Relaxed structures: Ta2O5

A uniaxial stress strained Ta2O5 along [001]. Positive strain is tensile. The atoms and the rest of the lattice relaxed, so that the only stress is the imposed one.

Ta2O5 (Cm), -1.6% uniaxial strain along [001], relaxed in PBE (VASP):
{"group": "Cm", "cell": {"a": 12.748, "b": 7.073, "c": 7.094, "beta": 121.05}, "sites": [["O", "2a", 0.0612, 0, 0.8803], ["O", "2a", 0.1933, 0, 0.6568], ["O", "2a", 0.2108, 0.5, 0.7046], ["O", "2a", 0.2796, 0, 0.2876], ["O", "2a", 0.3325, 0.5, 0.3234], ["O", "2a", 0.4597, 0.5, 0.0766], ["O", "2a", 0.4763, 0, 0.8629], ["O", "4b", 0.1212, 0.3067, 0.2878], ["O", "4b", 0.1648, 0.2901, 0.9662], ["O", "4b", 0.363, 0.2695, 0.6512], ["O", "4b", 0.365, 0.1994, 0.0315], ["Ta", "2a", 0.2366, 0.5, 0.4674], ["Ta", "2a", 0.2451, 0, 0.9797], ["Ta", "2a", 0.2875, 0.5, 0.024], ["Ta", "2a", 0.3121, 0, 0.5777], ["Ta", "4b", 0.0138, 0.2354, 0.9824]]}

Ta2O5 (Cm), -0.8% uniaxial strain along [001], relaxed in PBE (VASP):
{"group": "Cm", "cell": {"a": 12.749, "b": 7.071, "c": 7.151, "beta": 121.37}, "sites": [["O", "2a", 0.0611, 0, 0.8824], ["O", "2a", 0.1942, 0, 0.6587], ["O", "2a", 0.2124, 0.5, 0.7047], ["O", "2a", 0.2802, 0, 0.2876], ["O", "2a", 0.3317, 0.5, 0.3212], ["O", "2a", 0.4597, 0.5, 0.0765], ["O", "2a", 0.4747, 0, 0.8637], ["O", "4b", 0.122, 0.3068, 0.2873], ["O", "4b", 0.1639, 0.2909, 0.9649], ["O", "4b", 0.3632, 0.2692, 0.6508], ["O", "4b", 0.3647, 0.1997, 0.0315], ["Ta", "2a", 0.2382, 0.5, 0.4688], ["Ta", "2a", 0.2452, 0, 0.9804], ["Ta", "2a", 0.2866, 0.5, 0.023], ["Ta", "2a", 0.3112, 0, 0.5762], ["Ta", "4b", 0.0136, 0.2356, 0.9836]]}

Ta2O5 (Cm), +0.8% uniaxial strain along [001], relaxed in PBE (VASP):
{"group": "Cm", "cell": {"a": 12.755, "b": 7.063, "c": 7.267, "beta": 122.0}, "sites": [["O", "2a", 0.0609, 0, 0.8859], ["O", "2a", 0.1959, 0, 0.6623], ["O", "2a", 0.2154, 0.5, 0.705], ["O", "2a", 0.281, 0, 0.2875], ["O", "2a", 0.33, 0.5, 0.3166], ["O", "2a", 0.46, 0.5, 0.0767], ["O", "2a", 0.4717, 0, 0.8649], ["O", "4b", 0.1235, 0.307, 0.2861], ["O", "4b", 0.1621, 0.2923, 0.9627], ["O", "4b", 0.3635, 0.2687, 0.6499], ["O", "4b", 0.3643, 0.2004, 0.0313], ["Ta", "2a", 0.2414, 0.5, 0.4717], ["Ta", "2a", 0.2453, 0, 0.9823], ["Ta", "2a", 0.2852, 0.5, 0.0212], ["Ta", "2a", 0.3094, 0, 0.5735], ["Ta", "4b", 0.0136, 0.2362, 0.9858]]}

Ta2O5 (Cm), +1.6% uniaxial strain along [001], relaxed in PBE (VASP):
{"group": "Cm", "cell": {"a": 12.759, "b": 7.058, "c": 7.324, "beta": 122.29}, "sites": [["O", "2a", 0.0297, 0.5, 0.1346], ["O", "2a", 0.0398, 0, 0.923], ["O", "2a", 0.171, 0, 0.6858], ["O", "2a", 0.2187, 0.5, 0.7126], ["O", "2a", 0.2833, 0, 0.295], ["O", "2a", 0.3033, 0.5, 0.3361], ["O", "2a", 0.4393, 0.5, 0.1123], ["O", "4b", 0.136, 0.2994, 0.9689], ["O", "4b", 0.1363, 0.2315, 0.3507], ["O", "4b", 0.3387, 0.2072, 0.0384], ["O", "4b", 0.3758, 0.1929, 0.7145], ["Ta", "2a", 0.1915, 0.5, 0.4276], ["Ta", "2a", 0.2154, 0, 0.9796], ["Ta", "2a", 0.2547, 0.5, 0.0165], ["Ta", "2a", 0.2569, 0, 0.5267], ["Ta", "4b", 0.4864, 0.2635, 0.0129]]}

Ta2O5 (Cm), +1.6% uniaxial strain along [001], other dimensions held, relaxed in PBE (VASP):
{"group": "Cm", "cell": {"a": 12.808, "b": 7.068, "c": 7.324, "beta": 122.09}, "sites": [["O", "2a", 0.0292, 0.5, 0.1345], ["O", "2a", 0.0418, 0, 0.9264], ["O", "2a", 0.172, 0, 0.687], ["O", "2a", 0.2183, 0.5, 0.7114], ["O", "2a", 0.2835, 0, 0.2958], ["O", "2a", 0.3018, 0.5, 0.3348], ["O", "2a", 0.4378, 0.5, 0.109], ["O", "4b", 0.136, 0.3, 0.9686], ["O", "4b", 0.1363, 0.2311, 0.3503], ["O", "4b", 0.3387, 0.2071, 0.0386], ["O", "4b", 0.3761, 0.1924, 0.7154], ["Ta", "2a", 0.1903, 0.5, 0.4259], ["Ta", "2a", 0.2167, 0, 0.9813], ["Ta", "2a", 0.2538, 0.5, 0.0151], ["Ta", "2a", 0.2574, 0, 0.5278], ["Ta", "4b", 0.4865, 0.2635, 0.0128]]}
